Crystal record: Al3InGaN5 (R3m)

Al3InGaN5 was built from Sc3In2N5 (R-3m; itself made from ScN by substitution) by replacing 50% of the In by Ga in an ordered pattern, then replacing Sc by Al.

LDA: plane-wave DFT, gave the structure
HSE03: hybrid DFT, at the LDA geometry
SevenNet-l3i5: machine-learned potential, relaxed for itself

Computing times, on virtual CPUs of a shared Intel Xeon (Granite Rapids) server
Method | k-points | One run
LDA | 9×9×9 | 67 s on 1 CPU
r2SCAN+rVV10 | 9×9×9 | 62 s on 1 CPU
HSE03 | 5×5×5 | 3.6 min on 1 CPU
SevenNet-l3i5 | n/a | under 1 s on 1 CPU
One run is the wall time to compute the 10-atom cell from scratch, at fixed geometry with those k-points, plus any analysis of its bands, orbitals and charges, which differs between methods.

The HSE03 k-mesh misses a band edge, which was reached by a step of 0.54 eV along the LDA bands.

Property | Method and value
Band gap (eV) | LDA gives 2.45, HSE03 gives 3.75
Formation energy (eV/atom) | LDA gives −0.928, SevenNet-l3i5 gives −0.602
Volume per atom (Å³) | LDA gives 9.12, SevenNet-l3i5 gives 9.60
Bulk modulus (GPa) | SevenNet-l3i5 gives 240
Harmonic-mean electron mass (m_e) | LDA gives 0.358
Highest TO phonon at Γ (cm⁻¹) | LDA gives 773, SevenNet-l3i5 gives 832

In LDA the gap is indirect; the valence edge is mainly N p; the conduction edge is mainly Al s, In s and Ga s.

At 0 K, LDA finds no imaginary vibration at the zone centre.

The crystal is trigonal (R3m). Its primitive cell in POSCAR format:
Al3InGaN5
1.0
1.4729 0.8504 12.1322
-1.4729 0.8504 12.1322
0 -1.7008 12.1322
N Al Ga In
5 3 1 1
Direct
0.3982 0.3982 0.3982
0.7989 0.7989 0.7989
0.1936 0.1936 0.1936
0.607 0.607 0.607
0.0022 0.0022 0.0022
0.7005 0.7005 0.7005
0.4967 0.4967 0.4967
0.3039 0.3039 0.3039
0.0986 0.0986 0.0986
0.9003 0.9003 0.9003

Al has 6 N at 2.02 to 2.06 Å; In has 6 N at 2.24 Å; Ga has 6 N at 2.10 Å.